Relaxed structures: InGaS3

A uniaxial stress strained InGaS3 along [100]. Positive strain is tensile. The atoms and the rest of the lattice relaxed, so that the only stress is the imposed one.

InGaS3 (Cmc21), relaxed in r2SCAN+D3(BJ)-ATM (our DFT code):
{"group": "Cmc2_1", "cell": {"a": 3.765, "b": 19.329, "c": 6.161}, "sites": [["Ga", "4a", 0, 0.3849, 0.9447], ["In", "4a", 0, 0.1671, 0.0003], ["S", "4a", 0, 0.0656, 0.2942], ["S", "4a", 0, 0.2797, 0.76], ["S", "4a", 0, 0.396, 0.3051]]}

InGaS3 (Cmc21), -1% uniaxial strain along [100], relaxed in r2SCAN+D3(BJ) (our DFT code):
{"group": "Cmc2_1", "cell": {"a": 3.725, "b": 19.317, "c": 6.166}, "sites": [["Ga", "4a", 0, 0.3854, 0.9447], ["In", "4a", 0, 0.167, 0.0007], ["S", "4a", 0, 0.0646, 0.293], ["S", "4a", 0, 0.2799, 0.7614], ["S", "4a", 0, 0.3966, 0.3046]]}

InGaS3 (Cmc21), -1% uniaxial strain along [100], relaxed in rVV10 (our DFT code):
{"group": "Cmc2_1", "cell": {"a": 3.795, "b": 19.361, "c": 6.269}, "sites": [["Ga", "4a", 0, 0.3875, 0.5541], ["In", "4a", 0, 0.1659, 0.5017], ["S", "4a", 0, 0.0619, 0.207], ["S", "4a", 0, 0.2806, 0.7388], ["S", "4a", 0, 0.3998, 0.194]]}

InGaS3 (Cmc21), -1% uniaxial strain along [100], relaxed in r2SCAN+D3(BJ)-ATM (our DFT code):
{"group": "Cmc2_1", "cell": {"a": 3.727, "b": 19.415, "c": 6.173}, "sites": [["Ga", "4a", 0, 0.3848, 0.9447], ["In", "4a", 0, 0.1673, 0.0007], ["S", "4a", 0, 0.0654, 0.2932], ["S", "4a", 0, 0.2798, 0.7613], ["S", "4a", 0, 0.3959, 0.3045]]}

InGaS3 (Cmc21), -1% uniaxial strain along [100], relaxed in HSE06+D3(BJ) (our DFT code):
{"group": "Cmc2_1", "cell": {"a": 3.706, "b": 18.876, "c": 6.118}, "sites": [["Ga", "4a", 0, 0.3874, 0.945], ["In", "4a", 0, 0.166, 0.0005], ["S", "4a", 0, 0.0619, 0.2915], ["S", "4a", 0, 0.2798, 0.7609], ["S", "4a", 0, 0.3989, 0.3065]]}

InGaS3 (Cmc21), -2% uniaxial strain along [100], relaxed in r2SCAN+D3(BJ) (our DFT code):
{"group": "Cmc2_1", "cell": {"a": 3.687, "b": 19.4, "c": 6.179}, "sites": [["Ga", "4a", 0, 0.3852, 0.9447], ["In", "4a", 0, 0.1671, 0.001], ["S", "4a", 0, 0.0645, 0.2919], ["S", "4a", 0, 0.28, 0.7628], ["S", "4a", 0, 0.3966, 0.3039]]}

InGaS3 (Cmc21), -2% uniaxial strain along [100], relaxed in rVV10 (our DFT code):
{"group": "Cmc2_1", "cell": {"a": 3.757, "b": 19.451, "c": 6.281}, "sites": [["Ga", "4a", 0, 0.3874, 0.9459], ["In", "4a", 0, 0.1662, 0.9986], ["S", "4a", 0, 0.0618, 0.292], ["S", "4a", 0, 0.2807, 0.7625], ["S", "4a", 0, 0.3997, 0.3054]]}

InGaS3 (Cmc21), -2% uniaxial strain along [100], relaxed in r2SCAN+D3(BJ)-ATM (our DFT code):
{"group": "Cmc2_1", "cell": {"a": 3.69, "b": 19.497, "c": 6.185}, "sites": [["Ga", "4a", 0, 0.3847, 0.5553], ["In", "4a", 0, 0.1675, 0.4989], ["S", "4a", 0, 0.0653, 0.2078], ["S", "4a", 0, 0.2799, 0.7373], ["S", "4a", 0, 0.3959, 0.1962]]}

InGaS3 (Cmc21), -2% uniaxial strain along [100], relaxed in HSE06+D3(BJ) (our DFT code):
{"group": "Cmc2_1", "cell": {"a": 3.668, "b": 18.96, "c": 6.13}, "sites": [["Ga", "4a", 0, 0.3872, 0.9451], ["In", "4a", 0, 0.1662, 0.0007], ["S", "4a", 0, 0.0618, 0.2902], ["S", "4a", 0, 0.2799, 0.7626], ["S", "4a", 0, 0.3989, 0.3058]]}

InGaS3 (Cmc21), -3% uniaxial strain along [100], relaxed in r2SCAN+D3(BJ) (our DFT code):
{"group": "Cmc2_1", "cell": {"a": 3.649, "b": 19.48, "c": 6.191}, "sites": [["Ga", "4a", 0, 0.3851, 0.9448], ["In", "4a", 0, 0.1673, 0.0014], ["S", "4a", 0, 0.0644, 0.2909], ["S", "4a", 0, 0.28, 0.7641], ["S", "4a", 0, 0.3966, 0.3032]]}

InGaS3 (Cmc21), -3% uniaxial strain along [100], relaxed in rVV10 (our DFT code):
{"group": "Cmc2_1", "cell": {"a": 3.719, "b": 19.538, "c": 6.293}, "sites": [["Ga", "4a", 0, 0.3873, 0.946], ["In", "4a", 0, 0.1664, 0.9988], ["S", "4a", 0, 0.0617, 0.291], ["S", "4a", 0, 0.2808, 0.7638], ["S", "4a", 0, 0.3996, 0.3048]]}

InGaS3 (Cmc21), -3% uniaxial strain along [100], relaxed in r2SCAN+D3(BJ)-ATM (our DFT code):
{"group": "Cmc2_1", "cell": {"a": 3.652, "b": 19.578, "c": 6.198}, "sites": [["Ga", "4a", 0, 0.3845, 0.9448], ["In", "4a", 0, 0.1676, 0.0014], ["S", "4a", 0, 0.0652, 0.2911], ["S", "4a", 0, 0.2799, 0.764], ["S", "4a", 0, 0.3959, 0.3031]]}

InGaS3 (Cmc21), -3% uniaxial strain along [100], relaxed in HSE06+D3(BJ) (our DFT code):
{"group": "Cmc2_1", "cell": {"a": 3.631, "b": 19.036, "c": 6.142}, "sites": [["Ga", "4a", 0, 0.387, 0.9452], ["In", "4a", 0, 0.1664, 0.0011], ["S", "4a", 0, 0.0617, 0.2891], ["S", "4a", 0, 0.2799, 0.7638], ["S", "4a", 0, 0.3989, 0.3051]]}

InGaS3 (Cmc21), -3% uniaxial strain along [100], relaxed in LDA (CP2K):
{"group": "Cmc2_1", "cell": {"a": 3.62, "b": 19.083, "c": 6.137}, "sites": [["Ga", "4a", 0, 0.3857, 0.946], ["In", "4a", 0, 0.1659, 0.0003], ["S", "4a", 0, 0.062, 0.2899], ["S", "4a", 0, 0.2796, 0.7623], ["S", "4a", 0, 0.4007, 0.3059]]}

InGaS3 (Cmc21), -3% uniaxial strain along [100], other dimensions held, relaxed in r2SCAN+D3(BJ) (our DFT code):
{"group": "Cmc2_1", "cell": {"a": 3.649, "b": 19.232, "c": 6.154}, "sites": [["Ga", "4a", 0, 0.3866, 0.9447], ["In", "4a", 0, 0.1666, 0.001], ["S", "4a", 0, 0.0624, 0.2902], ["S", "4a", 0, 0.2802, 0.7643], ["S", "4a", 0, 0.3983, 0.3042]]}

InGaS3 (Cmc21), -3% uniaxial strain along [100], other dimensions held, relaxed in rVV10 (our DFT code):
{"group": "Cmc2_1", "cell": {"a": 3.719, "b": 19.272, "c": 6.257}, "sites": [["Ga", "4a", 0, 0.3886, 0.946], ["In", "4a", 0, 0.1657, 0.9985], ["S", "4a", 0, 0.0599, 0.2906], ["S", "4a", 0, 0.2808, 0.7637], ["S", "4a", 0, 0.4013, 0.3056]]}

InGaS3 (Cmc21), -3% uniaxial strain along [100], other dimensions held, relaxed in r2SCAN+D3(BJ)-ATM (our DFT code):
{"group": "Cmc2_1", "cell": {"a": 3.652, "b": 19.33, "c": 6.161}, "sites": [["Ga", "4a", 0, 0.3861, 0.9447], ["In", "4a", 0, 0.1669, 0.0011], ["S", "4a", 0, 0.0632, 0.2904], ["S", "4a", 0, 0.2801, 0.7643], ["S", "4a", 0, 0.3977, 0.304]]}

InGaS3 (Cmc21), -3% uniaxial strain along [100], other dimensions held, relaxed in HSE06+D3(BJ) (our DFT code):
{"group": "Cmc2_1", "cell": {"a": 3.631, "b": 18.791, "c": 6.105}, "sites": [["Ga", "4a", 0, 0.3884, 0.9451], ["In", "4a", 0, 0.1657, 0.0007], ["S", "4a", 0, 0.0599, 0.2887], ["S", "4a", 0, 0.28, 0.7637], ["S", "4a", 0, 0.4005, 0.3062]]}
